Relaxed structures: InSb

In InSb, a fraction x of the Sb atoms was replaced by P. Every composition used one cell of 6 atoms with 3 of these sites, and the atoms and the lattice relaxed.

InSb (I-4m2), relaxed in PBE:
{"group": "I-4m2", "cell": {"a": 4.741, "c": 6.521}, "sites": [["In", "2a", 0, 0, 0], ["Sb", "2c", 0, 0.5, 0.25]]}

InP (I-4m2), relaxed in PBE:
{"group": "I-4m2", "cell": {"a": 4.234, "c": 5.909}, "sites": [["In", "2a", 0, 0, 0], ["P", "2c", 0, 0.5, 0.25]]}
